Relaxed structures: TiMoTe4

Sheets with different numbers of (100) layers were taken from layered TiMoTe4, stacked as in the bulk. Indices refer to the conventional cell of the ordered crystal (C2/m). On the hexagonal axes of the simpler crystal in which Ti and Mo aren't told apart, (100) is of the type {0001}. Each sheet stands free in vacuum, and its atoms and in-plane lattice relaxed.

A sheet of TiMoTe4 (C2/m), 1 layer, relaxed in rev-vdW-DF2 (Quantum ESPRESSO):
6
Lattice="3.5941 0 0 0 6.2979 0 0 0 16.5923" pbc="T T F"
Te 1.797 1.099 6.483
Te 0 4.219 6.486
Mo 0 2.096 8.297
Ti 1.797 5.278 8.297
Te 1.797 1.099 10.11
Te 0 4.219 10.108

A sheet of TiMoTe4 (C2/m), 2 layers, relaxed in rev-vdW-DF2 (Quantum ESPRESSO):
12
Lattice="3.5944 0 0 0 6.3152 0 0 0 23.4356" pbc="T T F"
Te 1.797 1.114 6.442
Te 0 4.233 6.438
Ti 1.797 5.301 8.247
Mo 0 2.109 8.263
Te 1.797 1.098 10.058
Te 0 4.233 10.054
Te 0 2.115 13.378
Te 1.797 5.295 13.382
Mo 1.797 1.103 15.172
Ti 0 4.227 15.188
Te 0 2.099 16.994
Te 1.797 5.295 16.997
